Relaxed structures: Sr2ZnNAs

In Sr2ZnNAs, a fraction x of the As atoms was replaced by P. Every composition used one cell of 10 atoms with 2 of these sites, and the atoms and the lattice relaxed.

Sr2ZnNAs (P21/m), relaxed in PBEsol (VASP):
{"group": "P2_1/m", "cell": {"a": 6.842, "b": 3.998, "c": 8.501, "beta": 107.96}, "sites": [["As", "2e", 0.3198, 0.25, 0.6982], ["N", "2e", 0.1717, 0.25, 0.172], ["Sr", "2e", 0.1843, 0.75, 0.3772], ["Sr", "2e", 0.2023, 0.75, 0.9663], ["Zn", "2e", 0.4642, 0.25, 0.25]]}

Sr4Zn2N2AsP (Pm), relaxed in r2SCAN (GPAW):
{"group": "Pm", "cell": {"a": 6.848, "b": 3.986, "c": 8.566, "beta": 108.07}, "sites": [["As", "1a", 0.3192, 0, 0.6981], ["N", "1a", 0.177, 0, 0.1739], ["N", "1b", 0.8263, 0.5, 0.8276], ["P", "1b", 0.6728, 0.5, 0.2988], ["Sr", "1a", 0.7978, 0, 0.0351], ["Sr", "1a", 0.8143, 0, 0.6201], ["Sr", "1b", 0.1825, 0.5, 0.3765], ["Sr", "1b", 0.2043, 0.5, 0.968], ["Zn", "1a", 0.4716, 0, 0.2517], ["Zn", "1b", 0.5342, 0.5, 0.75]]}

Sr2ZnNP (P21/m), relaxed in PBEsol (VASP):
{"group": "P2_1/m", "cell": {"a": 6.749, "b": 3.919, "c": 8.411, "beta": 107.81}, "sites": [["N", "2e", 0.174, 0.25, 0.1734], ["P", "2e", 0.3239, 0.25, 0.6987], ["Sr", "2e", 0.1816, 0.75, 0.3802], ["Sr", "2e", 0.2052, 0.75, 0.9656], ["Zn", "2e", 0.4713, 0.25, 0.2536]]}

Sr2ZnNP (P21/m), relaxed in r2SCAN (GPAW):
{"group": "P2_1/m", "cell": {"a": 6.802, "b": 3.947, "c": 8.523, "beta": 108.02}, "sites": [["N", "2e", 0.1766, 0.25, 0.1738], ["P", "2e", 0.3249, 0.25, 0.6999], ["Sr", "2e", 0.1828, 0.75, 0.3795], ["Sr", "2e", 0.2046, 0.75, 0.9661], ["Zn", "2e", 0.4724, 0.25, 0.2527]]}

Sr2ZnNP (P21/m), relaxed in mBEEF (VASP):
{"group": "P2_1/m", "cell": {"a": 6.842, "b": 3.963, "c": 8.566, "beta": 108.16}, "sites": [["N", "2e", 0.1753, 0.25, 0.1741], ["P", "2e", 0.3255, 0.25, 0.7005], ["Sr", "2e", 0.1826, 0.75, 0.3795], ["Sr", "2e", 0.2038, 0.75, 0.9658], ["Zn", "2e", 0.4687, 0.25, 0.2518]]}
